Computed properties of Sn2RuTaO6 (Fm-3m)

Sn2RuTaO6 was derived from Pb2FeTaO6 (Fm-3m) by replacing Pb by Sn, then replacing Fe by Ru.

Structure relaxed by PBEsol in the program VASP. Also run on that structure: r2SCAN (VASP). Relaxed separately: the machine-learned potential SevenNet-l3i5.

Computing times, on virtual CPUs of a shared server
Method | k-points | One run
PBEsol (VASP) | 7×7×7 | 3.2 min on 1 CPU
r2SCAN (VASP) | 7×7×7 | 2 min on 4 CPUs
SevenNet-l3i5 | n/a | under 1 s on 1 CPU
One run is the wall time to compute the 10-atom cell from scratch, at fixed geometry with those k-points, plus any analysis of its bands, orbitals and charges, which differs between methods.

A machine-learned potential finds that this structure, once disturbed, distorts and gains at least 45 meV per atom. The density of states is a broadened average over interpolated bands, and can be 20% or more from the value at the Fermi level itself. PBEsol often misses the gap of magnetic compounds like this one. Bulk Sn2RuTaO6 was computed with parallel spins. At its relaxed geometry under PBEsol, one antiparallel start ends about 25 meV per magnetic atom higher, and no other order was tried.

Property | PBEsol | SevenNet-l3i5 | r2SCAN
Formation energy (eV/atom) | −1.624 | n/a | n/a
Spin moment per atom (μB) | 0.09 | n/a | 0.10
Volume per atom (Å³) | 12.47 | 13.03 | n/a
Density of states at E_F (states/eV per atom) | 0.35 | n/a | 0.28

It has no band gap in PBEsol, and the states at the Fermi level are mainly Ru d.

At 0 K, SevenNet-l3i5 finds it unstable, with imaginary vibration at the zone centre (down to 140i cm⁻¹).

{"space_group": "Fm-3m (No. 225)", "abc_angstrom": [7.932, 7.932, 7.932], "angles": [90, 90, 90], "sites": [["O", "24e", 0, 0, 0.2495], ["Ru", "4b", 0, 0, 0.5], ["Ta", "4a", 0, 0, 0], ["Sn", "8c", 0.25, 0.25, 0.25]]}